Relaxed structures: Zr2Ni3Sn2

Films of Zr2Ni3Sn2 with (11-20) faces were cut to different thicknesses. Each has the bulk's composition, and bare surfaces. The in-plane lattice was held at the bulk's, and all atoms relaxed.

The (11-20) surface of Zr2Ni3Sn2 (R3m), 4.3 Å film, relaxed in r2SCAN:
14
Lattice="7.6106 0.0038 0 -2.5184 7.1468 0 0 0 15.1741" pbc="T T F"
Sn 3.785 5.261 6.26
Sn 1.214 1.887 6.4
Zr 1.183 7.12 6.4
Ni 6.129 0.923 6.611
Ni 3.815 2.613 6.782
Zr 6.344 3.541 6.827
Ni 1.326 4.448 6.775
Zr 5.085 7.115 8.348
Ni 2.585 0.874 8.399
Ni 2.556 6.186 8.393
Ni 4.87 4.496 8.563
Zr 2.442 3.546 8.774
Sn -0.046 5.46 8.774
Sn 5.044 1.688 8.914

The (11-20) surface of Zr2Ni3Sn2 (R3m), 4.3 Å film, relaxed in PBEsol:
14
Lattice="7.5537 0 0 -2.5031 7.1033 0 0 0 15.1741" pbc="T T F"
Sn 3.773 5.223 6.265
Sn 1.202 1.878 6.389
Zr 1.156 7.064 6.412
Ni 6.064 0.918 6.588
Ni 3.79 2.59 6.788
Ni 1.315 4.428 6.774
Zr 6.305 3.519 6.87
Zr 5.054 7.071 8.304
Ni 2.567 0.877 8.4
Ni 2.538 6.142 8.386
Ni 4.812 4.469 8.586
Zr 2.408 3.512 8.762
Sn -0.05 5.429 8.785
Sn 5.024 1.671 8.91

The (11-20) surface of Zr2Ni3Sn2 (R3m), 6.5 Å film, relaxed in r2SCAN:
21
Lattice="7.6106 0.0038 0 -2.5184 7.1468 0 0 0 17.3482" pbc="T T F"
Sn 1.205 1.744 6.361
Sn 3.743 5.37 6.388
Zr 1.195 7.119 6.481
Ni 6.227 0.926 6.623
Ni 3.797 2.641 6.564
Zr 6.321 3.552 6.585
Ni 1.257 4.404 6.637
Zr 0.004 0.014 8.674
Ni 2.567 0.826 8.674
Sn 5.042 1.802 8.674
Zr 2.426 3.525 8.674
Ni 5.062 4.449 8.674
Sn -0.061 5.354 8.674
Ni 2.504 6.321 8.674
Ni 6.227 0.926 10.725
Ni 1.257 4.404 10.711
Ni 3.797 2.641 10.785
Zr 6.321 3.552 10.763
Zr 1.195 7.119 10.868
Sn 1.205 1.744 10.988
Sn 3.743 5.37 10.96

The (11-20) surface of Zr2Ni3Sn2 (R3m), 6.5 Å film, relaxed in PBEsol:
21
Lattice="7.5537 0 0 -2.5031 7.1033 0 0 0 17.3482" pbc="T T F"
Sn 1.183 1.732 6.396
Sn 3.729 5.338 6.395
Zr 1.183 7.066 6.5
Ni 6.17 0.911 6.623
Ni 3.755 2.621 6.567
Zr 6.277 3.532 6.604
Ni 1.257 4.377 6.635
Zr 0.004 0.017 8.674
Ni 2.549 0.824 8.674
Sn 5.009 1.794 8.674
Zr 2.406 3.502 8.674
Ni 5.002 4.429 8.674
Sn -0.064 5.317 8.674
Ni 2.499 6.271 8.674
Ni 6.17 0.911 10.725
Zr 6.277 3.532 10.744
Ni 1.257 4.377 10.713
Ni 3.755 2.621 10.781
Zr 1.183 7.066 10.848
Sn 1.183 1.732 10.952
Sn 3.729 5.338 10.954

The (11-20) surface of Zr2Ni3Sn2 (R3m), 8.7 Å film, relaxed in r2SCAN:
28
Lattice="7.6106 0.0038 0 -2.5184 7.1468 0 0 0 19.5224" pbc="T T F"
Sn 1.204 1.781 6.346
Sn 3.765 5.331 6.309
Zr 1.185 7.128 6.403
Zr 6.318 3.537 6.551
Ni 6.17 0.942 6.654
Ni 3.848 2.597 6.678
Ni 1.279 4.422 6.678
Ni 2.486 6.319 8.469
Zr 0 0.016 8.603
Ni 2.518 0.833 8.574
Ni 5.065 4.44 8.6
Zr 2.423 3.524 8.705
Sn -0.07 5.328 8.67
Sn 5.05 1.808 8.808
Sn 3.79 5.381 10.715
Zr 1.163 7.097 10.818
Ni 6.324 0.867 10.922
Sn 1.189 1.755 10.852
Zr -1.26 3.59 10.92
Ni 1.259 4.407 10.949
Ni 3.745 2.746 11.053
Ni 2.538 0.848 12.844
Ni 2.589 6.171 12.845
Ni 4.911 4.515 12.868
Zr 5.059 7.11 12.971
Zr 2.444 3.555 13.119
Sn 5.024 1.758 13.213
Sn -0.055 5.355 13.176

The (11-20) surface of Zr2Ni3Sn2 (R3m), 8.7 Å film, relaxed in PBEsol:
28
Lattice="7.5537 0 0 -2.5031 7.1033 0 0 0 19.5224" pbc="T T F"
Sn 3.754 5.293 6.317
Sn 1.176 1.779 6.388
Zr 1.17 7.072 6.416
Zr 6.271 3.521 6.574
Ni 6.113 0.924 6.661
Ni 3.8 2.569 6.693
Ni 1.274 4.403 6.693
Ni 2.471 6.267 8.464
Zr 0.002 0.018 8.61
Ni 2.509 0.829 8.57
Ni 5.011 4.418 8.601
Zr 2.407 3.502 8.72
Sn -0.074 5.292 8.687
Sn 5.022 1.8 8.813
Sn 3.77 5.352 10.709
Sn 1.177 1.74 10.836
Zr 1.155 7.054 10.802
Ni 6.263 0.866 10.921
Zr -1.249 3.57 10.912
Ni 1.258 4.381 10.952
Ni 3.723 2.715 11.058
Ni 2.526 0.851 12.83
Ni 2.549 6.12 12.829
Ni 4.862 4.476 12.861
Zr 5.019 7.073 12.949
Zr 2.421 3.52 13.106
Sn -0.075 5.331 13.135
Sn 5.005 1.742 13.206

The (11-20) surface of Zr2Ni3Sn2 (R3m), 10.9 Å film, relaxed in r2SCAN:
35
Lattice="7.6106 0.0038 0 -2.5184 7.1468 0 0 0 21.6965" pbc="T T F"
Sn 1.225 1.767 6.338
Sn 3.732 5.349 6.323
Zr 1.191 7.13 6.438
Ni 6.196 0.945 6.614
Ni 3.847 2.624 6.624
Zr 6.318 3.542 6.57
Ni 1.255 4.429 6.659
Zr 0 0.009 8.587
Ni 2.531 0.846 8.624
Ni 5.027 4.443 8.629
Sn -0.082 5.354 8.649
Ni 2.539 6.286 8.57
Sn 5.05 1.781 8.74
Zr 2.403 3.532 8.68
Ni 6.322 0.863 10.848
Sn 1.206 1.711 10.848
Ni 3.783 2.711 10.848
Zr -1.257 3.576 10.848
Ni 1.177 4.433 10.848
Sn 3.785 5.37 10.848
Zr 1.182 7.071 10.848
Sn 5.05 1.781 12.957
Zr 2.403 3.532 13.016
Sn -0.082 5.354 13.047
Zr 0 0.009 13.11
Ni 2.531 0.846 13.073
Ni 5.027 4.443 13.068
Ni 2.539 6.286 13.126
Ni 1.255 4.429 15.038
Ni 6.196 0.945 15.082
Ni 3.847 2.624 15.073
Zr 6.318 3.542 15.126
Zr 1.191 7.13 15.258
Sn 1.225 1.767 15.359
Sn 3.732 5.349 15.373

The (11-20) surface of Zr2Ni3Sn2 (R3m), 10.9 Å film, relaxed in PBEsol:
35
Lattice="7.5537 0 0 -2.5031 7.1033 0 0 0 21.6965" pbc="T T F"
Sn 3.72 5.312 6.344
Sn 1.197 1.761 6.383
Zr 1.178 7.076 6.461
Ni 6.142 0.926 6.628
Ni 3.797 2.597 6.643
Zr 6.271 3.524 6.599
Ni 1.248 4.407 6.674
Zr 0.003 0.011 8.606
Ni 2.523 0.843 8.631
Ni 4.971 4.417 8.64
Ni 2.516 6.241 8.574
Zr 2.383 3.508 8.695
Sn -0.088 5.318 8.669
Sn 5.024 1.773 8.751
Ni 6.269 0.854 10.848
Sn 1.195 1.695 10.848
Ni 3.752 2.687 10.848
Zr -1.243 3.556 10.848
Ni 1.183 4.406 10.848
Sn 3.764 5.34 10.848
Zr 1.172 7.027 10.848
Sn 5.024 1.773 12.946
Zr 2.383 3.508 13.002
Sn -0.088 5.318 13.028
Zr 0.003 0.011 13.091
Ni 2.523 0.843 13.065
Ni 4.971 4.417 13.056
Ni 2.516 6.241 13.123
Ni 1.248 4.407 15.022
Ni 6.142 0.926 15.068
Ni 3.797 2.597 15.053
Zr 6.271 3.524 15.097
Zr 1.178 7.076 15.236
Sn 1.197 1.761 15.314
Sn 3.72 5.312 15.353
